Relaxed structures: Ni3Ge

Films of Ni3Ge with (111) faces were cut to different thicknesses. Each has the bulk's composition, and bare surfaces. The in-plane lattice was held at the bulk's, and all atoms relaxed.

The (111) surface of Ni3Ge (Pm-3m), 4.1 Å film, relaxed in r2SCAN (VASP):
8
Lattice="4.9981 0 0 -2.4991 4.3285 0 0 0 15.0356" pbc="T T F"
Ge 2.499 1.443 6.415
Ni 0 1.454 6.551
Ni -1.24 3.602 6.551
Ni 1.24 3.602 6.551
Ni 1.259 0.727 8.485
Ni 3.739 0.727 8.485
Ni 2.499 2.875 8.485
Ge 0 2.886 8.621

The (111) surface of Ni3Ge (Pm-3m), 4.1 Å film, relaxed in PBEsol (VASP):
8
Lattice="4.9862 0 0 -2.4931 4.3182 0 0 0 15.0356" pbc="T T F"
Ge 2.493 1.439 6.421
Ni 0 1.45 6.552
Ni -1.237 3.593 6.552
Ni 1.237 3.593 6.552
Ni 1.256 0.725 8.484
Ni 3.73 0.725 8.484
Ni 2.493 2.868 8.484
Ge 0 2.879 8.614

The (111) surface of Ni3Ge (Pm-3m), 4.1 Å film, relaxed in LDA (CP2K):
8
Lattice="4.9303 0 0 -2.4652 4.2698 0 0 0 15.0356" pbc="T T F"
Ge 2.465 1.423 6.41
Ni 0 1.435 6.566
Ni -1.222 3.552 6.566
Ni 1.222 3.552 6.566
Ni 1.243 0.717 8.47
Ni 3.688 0.717 8.47
Ni 2.465 2.835 8.47
Ge 0 2.847 8.625

The (111) surface of Ni3Ge (Pm-3m), 6.1 Å film, relaxed in r2SCAN (VASP):
12
Lattice="4.9981 0 0 -2.4991 4.3285 0 0 0 17.0712" pbc="T T F"
Ge 2.499 1.443 6.437
Ni 0 1.44 6.546
Ni -1.252 3.609 6.546
Ni 1.252 3.609 6.546
Ni 1.25 0.721 8.536
Ni 3.749 0.721 8.536
Ge 0 2.886 8.536
Ni 2.499 2.886 8.536
Ni 2.499 0.003 10.526
Ni 1.252 2.163 10.526
Ni 3.746 2.163 10.526
Ge 0 0 10.634

The (111) surface of Ni3Ge (Pm-3m), 6.1 Å film, relaxed in PBEsol (VASP):
12
Lattice="4.9862 0 0 -2.4931 4.3182 0 0 0 17.0712" pbc="T T F"
Ge 2.493 1.439 6.442
Ni 0 1.437 6.549
Ni -1.249 3.6 6.549
Ni 1.249 3.6 6.549
Ni 1.247 0.72 8.536
Ni 3.74 0.72 8.536
Ge 0 2.879 8.536
Ni 2.493 2.879 8.536
Ni 2.493 0.003 10.522
Ni 1.249 2.158 10.522
Ni 3.737 2.158 10.522
Ge 0 0 10.629

The (111) surface of Ni3Ge (Pm-3m), 6.1 Å film, relaxed in LDA (CP2K):
12
Lattice="4.9303 0 0 -2.4652 4.2698 0 0 0 17.0712" pbc="T T F"
Ge 2.465 1.423 6.438
Ni 0 1.422 6.577
Ni -1.234 3.559 6.577
Ni 1.234 3.559 6.577
Ni 1.233 0.712 8.536
Ni 3.698 0.712 8.536
Ge 0 2.847 8.536
Ni 2.465 2.847 8.536
Ni 2.465 0.001 10.494
Ni 1.234 2.134 10.494
Ni 3.696 2.134 10.494
Ge 0 0 10.633

The (111) surface of Ni3Ge (Pm-3m), 8.1 Å film, relaxed in r2SCAN (VASP):
16
Lattice="4.9981 0 0 -2.4991 4.3285 0 0 0 19.1069" pbc="T T F"
Ge 2.499 1.443 6.428
Ni 0 1.445 6.539
Ni -1.248 3.606 6.539
Ni 1.248 3.606 6.539
Ni 1.252 0.723 8.536
Ni 3.746 0.723 8.536
Ge 0 2.886 8.536
Ni 2.499 2.883 8.536
Ge 0 0 10.571
Ni 2.499 0.003 10.571
Ni 1.252 2.163 10.571
Ni 3.746 2.163 10.571
Ni 0 1.44 12.568
Ni -1.252 3.608 12.568
Ni 1.252 3.608 12.568
Ge 2.499 1.443 12.679

The (111) surface of Ni3Ge (Pm-3m), 8.1 Å film, relaxed in PBEsol (VASP):
16
Lattice="4.9862 0 0 -2.4931 4.3182 0 0 0 19.1069" pbc="T T F"
Ge 2.493 1.439 6.44
Ni 0 1.441 6.545
Ni -1.245 3.598 6.545
Ni 1.245 3.598 6.545
Ni 1.249 0.721 8.539
Ni 3.737 0.721 8.539
Ge 0 2.879 8.537
Ni 2.493 2.876 8.539
Ge 0 0 10.569
Ni 2.493 0.003 10.568
Ni 1.249 2.158 10.568
Ni 3.737 2.158 10.568
Ni 0 1.437 12.562
Ni -1.248 3.6 12.562
Ni 1.248 3.6 12.562
Ge 2.493 1.439 12.667

The (111) surface of Ni3Ge (Pm-3m), 8.1 Å film, relaxed in LDA (CP2K):
16
Lattice="4.9303 0 0 -2.4652 4.2698 0 0 0 19.1069" pbc="T T F"
Ge 2.465 1.423 6.444
Ni 0 1.426 6.584
Ni -1.231 3.557 6.584
Ni 1.231 3.557 6.584
Ge 0 2.847 8.549
Ni 1.235 0.713 8.551
Ni 3.695 0.713 8.551
Ni 2.465 2.843 8.551
Ge 0 0 10.558
Ni 2.465 0.003 10.556
Ni 1.235 2.133 10.556
Ni 3.695 2.133 10.556
Ni 0 1.421 12.523
Ni -1.235 3.559 12.523
Ni 1.235 3.559 12.523
Ge 2.465 1.423 12.663

The (111) surface of Ni3Ge (Pm-3m), 10.2 Å film, relaxed in r2SCAN (VASP):
20
Lattice="4.9981 0 0 -2.4991 4.3285 0 0 0 21.1425" pbc="T T F"
Ge 2.499 1.443 6.423
Ni 0 1.443 6.541
Ni -1.25 3.607 6.541
Ni 1.25 3.607 6.541
Ni 1.254 0.724 8.535
Ni 3.745 0.724 8.535
Ge 0 2.886 8.536
Ni 2.499 2.881 8.535
Ge 0 0 10.571
Ni 2.499 0 10.571
Ni -1.25 2.164 10.571
Ni 1.25 2.164 10.571
Ni 0 1.447 12.607
Ge 2.499 1.443 12.607
Ni -1.245 3.605 12.607
Ni 1.245 3.605 12.607
Ni 1.249 0.721 14.601
Ni 3.749 0.721 14.601
Ni 2.499 2.886 14.601
Ge 0 2.886 14.719

The (111) surface of Ni3Ge (Pm-3m), 10.2 Å film, relaxed in PBEsol (VASP):
20
Lattice="4.9862 0 0 -2.4931 4.3182 0 0 0 21.1425" pbc="T T F"
Ge 2.493 1.439 6.43
Ni 0 1.439 6.546
Ni -1.247 3.599 6.546
Ni 1.247 3.599 6.546
Ni 1.251 0.722 8.538
Ni 3.735 0.722 8.538
Ge 0 2.879 8.537
Ni 2.493 2.874 8.538
Ge 0 0 10.571
Ni 2.493 0 10.571
Ni -1.247 2.159 10.571
Ni 1.247 2.159 10.571
Ni 0 1.444 12.605
Ge 2.493 1.439 12.605
Ni -1.242 3.596 12.605
Ni 1.242 3.596 12.605
Ni 1.246 0.72 14.597
Ni 3.74 0.72 14.597
Ni 2.493 2.879 14.597
Ge 0 2.879 14.712

The (111) surface of Ni3Ge (Pm-3m), 10.2 Å film, relaxed in LDA (CP2K):
20
Lattice="4.9303 0 0 -2.4652 4.2698 0 0 0 21.1425" pbc="T T F"
Ge 2.465 1.423 6.447
Ni 0 1.425 6.597
Ni -1.231 3.558 6.597
Ni 1.231 3.558 6.597
Ni 1.237 0.714 8.562
Ni 3.693 0.714 8.562
Ge 0 2.847 8.559
Ni 2.465 2.841 8.562
Ge 0 0 10.571
Ni 2.465 0 10.571
Ni -1.233 2.135 10.571
Ni 1.233 2.135 10.571
Ni 0 1.428 12.581
Ge 2.465 1.423 12.583
Ni -1.228 3.556 12.581
Ni 1.228 3.556 12.581
Ni 1.234 0.712 14.546
Ni 3.697 0.712 14.546
Ni 2.465 2.845 14.546
Ge 0 2.847 14.696
